Relaxed structures: PtCu3

In PtCu3, one Pt atom in 8 was replaced by Y, Rh or Lu. All runs used one cell of 32 atoms, in which the atoms and the lattice relaxed.

Y substituting for Pt in PtCu3 (Pm-3m), 1 in 8, relaxed in r2SCAN:
{"group": "Pm-3m", "cell": {"a": 7.437}, "sites": [["Cu", "12i", 0, 0.2582, 0.2582], ["Cu", "12j", 0.2514, 0.2514, 0.5], ["Pt", "1b", 0.5, 0.5, 0.5], ["Pt", "3c", 0, 0.5, 0.5], ["Pt", "3d", 0, 0, 0.5], ["Y", "1a", 0, 0, 0]]}

Y substituting for Pt in PtCu3 (Pm-3m), 1 in 8, relaxed in PBEsol:
{"group": "Pm-3m", "cell": {"a": 7.399}, "sites": [["Cu", "12i", 0, 0.2577, 0.2577], ["Cu", "12j", 0.2513, 0.2513, 0.5], ["Pt", "1b", 0.5, 0.5, 0.5], ["Pt", "3c", 0, 0.5, 0.5], ["Pt", "3d", 0, 0, 0.5], ["Y", "1a", 0, 0, 0]]}

Y substituting for Pt in PtCu3 (Pm-3m), 1 in 8, relaxed in r2SCAN+SOC:
{"group": "Pm-3m", "cell": {"a": 7.434}, "sites": [["Cu", "12i", 0, 0.2583, 0.2583], ["Cu", "12j", 0.2514, 0.2514, 0.5], ["Pt", "1b", 0.5, 0.5, 0.5], ["Pt", "3c", 0, 0.5, 0.5], ["Pt", "3d", 0, 0, 0.5], ["Y", "1a", 0, 0, 0]]}

Y substituting for Pt in PtCu3 (Pm-3m), 1 in 8, relaxed in HSE06:
{"group": "Pm-3m", "cell": {"a": 7.501}, "sites": [["Cu", "12i", 0, 0.2588, 0.2588], ["Cu", "12j", 0.2515, 0.2515, 0.5], ["Pt", "1b", 0.5, 0.5, 0.5], ["Pt", "3c", 0, 0.5, 0.5], ["Pt", "3d", 0, 0, 0.5], ["Y", "1a", 0, 0, 0]]}

Rh substituting for Pt in PtCu3 (Pm-3m), 1 in 8, relaxed in r2SCAN:
{"group": "Pm-3m", "cell": {"a": 7.357}, "sites": [["Cu", "12i", 0, 0.2488, 0.2488], ["Cu", "12j", 0.25, 0.25, 0.5], ["Pt", "1b", 0.5, 0.5, 0.5], ["Pt", "3c", 0, 0.5, 0.5], ["Pt", "3d", 0, 0, 0.5], ["Rh", "1a", 0, 0, 0]]}

Rh substituting for Pt in PtCu3 (Pm-3m), 1 in 8, relaxed in PBEsol:
{"group": "Pm-3m", "cell": {"a": 7.324}, "sites": [["Cu", "12i", 0, 0.2489, 0.2489], ["Cu", "12j", 0.25, 0.25, 0.5], ["Pt", "1b", 0.5, 0.5, 0.5], ["Pt", "3c", 0, 0.5, 0.5], ["Pt", "3d", 0, 0, 0.5], ["Rh", "1a", 0, 0, 0]]}

Rh substituting for Pt in PtCu3 (Pm-3m), 1 in 8, relaxed in r2SCAN+SOC:
{"group": "Pm-3m", "cell": {"a": 7.355}, "sites": [["Cu", "12i", 0, 0.2489, 0.2489], ["Cu", "12j", 0.2499, 0.2499, 0.5], ["Pt", "1b", 0.5, 0.5, 0.5], ["Pt", "3c", 0, 0.5, 0.5], ["Pt", "3d", 0, 0, 0.5], ["Rh", "1a", 0, 0, 0]]}

Rh substituting for Pt in PtCu3 (Pm-3m), 1 in 8, relaxed in HSE06:
{"group": "Pm-3m", "cell": {"a": 7.419}, "sites": [["Cu", "12i", 0, 0.2488, 0.2488], ["Cu", "12j", 0.2499, 0.2499, 0.5], ["Pt", "1b", 0.5, 0.5, 0.5], ["Pt", "3c", 0, 0.5, 0.5], ["Pt", "3d", 0, 0, 0.5], ["Rh", "1a", 0, 0, 0]]}

Lu substituting for Pt in PtCu3 (Pm-3m), 1 in 8, relaxed in r2SCAN:
{"group": "Pm-3m", "cell": {"a": 7.42}, "sites": [["Cu", "12i", 0, 0.2562, 0.2562], ["Cu", "12j", 0.2512, 0.2512, 0.5], ["Lu", "1a", 0, 0, 0], ["Pt", "1b", 0.5, 0.5, 0.5], ["Pt", "3c", 0, 0.5, 0.5], ["Pt", "3d", 0, 0, 0.5]]}

Lu substituting for Pt in PtCu3 (Pm-3m), 1 in 8, relaxed in PBEsol:
{"group": "Pm-3m", "cell": {"a": 7.385}, "sites": [["Cu", "12i", 0, 0.256, 0.256], ["Cu", "12j", 0.2511, 0.2511, 0.5], ["Lu", "1a", 0, 0, 0], ["Pt", "1b", 0.5, 0.5, 0.5], ["Pt", "3c", 0, 0.5, 0.5], ["Pt", "3d", 0, 0, 0.5]]}

Lu substituting for Pt in PtCu3 (Pm-3m), 1 in 8, relaxed in r2SCAN+SOC:
{"group": "Pm-3m", "cell": {"a": 7.417}, "sites": [["Cu", "12i", 0, 0.2562, 0.2562], ["Cu", "12j", 0.2512, 0.2512, 0.5], ["Lu", "1a", 0, 0, 0], ["Pt", "1b", 0.5, 0.5, 0.5], ["Pt", "3c", 0, 0.5, 0.5], ["Pt", "3d", 0, 0, 0.5]]}

Lu substituting for Pt in PtCu3 (Pm-3m), 1 in 8, relaxed in HSE06:
{"group": "Pm-3m", "cell": {"a": 7.488}, "sites": [["Cu", "12i", 0, 0.2574, 0.2574], ["Cu", "12j", 0.2514, 0.2514, 0.5], ["Lu", "1a", 0, 0, 0], ["Pt", "1b", 0.5, 0.5, 0.5], ["Pt", "3c", 0, 0.5, 0.5], ["Pt", "3d", 0, 0, 0.5]]}
